Relaxed structures: Cs2IrClBr5

In Cs2IrClBr5, a fraction x of the Cs atoms was replaced by Rb. Every composition used one cell of 18 atoms with 4 of these sites, and the atoms and the lattice relaxed.

Cs2IrClBr5 (I4mm), spin-polarized, relaxed in r2SCAN (VASP):
{"group": "I4mm", "cell": {"a": 7.463, "c": 10.91}, "sites": [["Br", "2a", 0, 0, 0.0215], ["Br", "8c", 0.2357, 0.2357, 0.2505], ["Cl", "2a", 0, 0, 0.4664], ["Cs", "4b", 0, 0.5, 0], ["Ir", "2a", 0, 0, 0.25]]}

Cs3RbIr2Cl2Br10 (Pmm2), spin-polarized, relaxed in PBEsol (Quantum ESPRESSO):
{"group": "Pmm2", "cell": {"a": 7.311, "b": 7.334, "c": 10.522}, "sites": [["Br", "1a", 0, 0, 0.9879], ["Br", "1d", 0.5, 0.5, 0.481], ["Br", "4i", 0.2403, 0.2372, 0.7533], ["Br", "4i", 0.2623, 0.2604, 0.2456], ["Cl", "1a", 0, 0, 0.5318], ["Cl", "1d", 0.5, 0.5, 0.0245], ["Cs", "1b", 0, 0.5, 0.5002], ["Cs", "1b", 0, 0.5, 0.9992], ["Cs", "1c", 0.5, 0, 0.4997], ["Ir", "1a", 0, 0, 0.7539], ["Ir", "1d", 0.5, 0.5, 0.2459], ["Rb", "1c", 0.5, 0, 0.0001]]}

CsRbIrClBr5 (Imm2), spin-polarized, relaxed in r2SCAN (VASP):
{"group": "Imm2", "cell": {"a": 7.37, "b": 7.424, "c": 10.676}, "sites": [["Br", "2a", 0, 0, 0.9829], ["Br", "8e", 0.2385, 0.237, 0.7495], ["Cl", "2a", 0, 0, 0.5292], ["Cs", "2b", 0, 0.5, 0.999], ["Ir", "2a", 0, 0, 0.7499], ["Rb", "2b", 0, 0.5, 0.5009]]}

CsRbIrClBr5 (Imm2), spin-polarized, relaxed in PBEsol (Quantum ESPRESSO):
{"group": "Imm2", "cell": {"a": 7.26, "b": 7.307, "c": 10.464}, "sites": [["Br", "2a", 0, 0, 0.9856], ["Br", "8e", 0.2405, 0.2393, 0.7496], ["Cl", "2a", 0, 0, 0.5269], ["Cs", "2b", 0, 0.5, 0.9991], ["Ir", "2a", 0, 0, 0.7499], ["Rb", "2b", 0, 0.5, 0.5003]]}

CsRb3Ir2Cl2Br10 (Pmm2), spin-polarized, relaxed in PBEsol (Quantum ESPRESSO):
{"group": "Pmm2", "cell": {"a": 7.244, "b": 7.268, "c": 10.352}, "sites": [["Br", "1a", 0, 0, 0.9913], ["Br", "1d", 0.5, 0.5, 0.4843], ["Br", "4i", 0.2399, 0.2416, 0.7537], ["Br", "4i", 0.2579, 0.2608, 0.2454], ["Cl", "1a", 0, 0, 0.5282], ["Cl", "1d", 0.5, 0.5, 0.0207], ["Cs", "1c", 0.5, 0, 0.4996], ["Ir", "1a", 0, 0, 0.7539], ["Ir", "1d", 0.5, 0.5, 0.2456], ["Rb", "1b", 0, 0.5, 0.5008], ["Rb", "1b", 0, 0.5, 0.9994], ["Rb", "1c", 0.5, 0, 0.9998]]}

Rb2IrClBr5 (I4mm), spin-polarized, relaxed in r2SCAN (VASP):
{"group": "I4mm", "cell": {"a": 7.325, "c": 10.421}, "sites": [["Br", "2a", 0, 0, 0.0123], ["Br", "8c", 0.2399, 0.2399, 0.2504], ["Cl", "2a", 0, 0, 0.476], ["Ir", "2a", 0, 0, 0.2502], ["Rb", "4b", 0, 0.5, 0.5]]}

Rb2IrClBr5 (I4mm), spin-polarized, relaxed in PBEsol (Quantum ESPRESSO):
{"group": "I4mm", "cell": {"a": 7.216, "c": 10.283}, "sites": [["Br", "2a", 0, 0, 0.0108], ["Br", "8c", 0.2419, 0.2419, 0.2504], ["Cl", "2a", 0, 0, 0.4771], ["Ir", "2a", 0, 0, 0.2503], ["Rb", "4b", 0, 0.5, 0.0001]]}
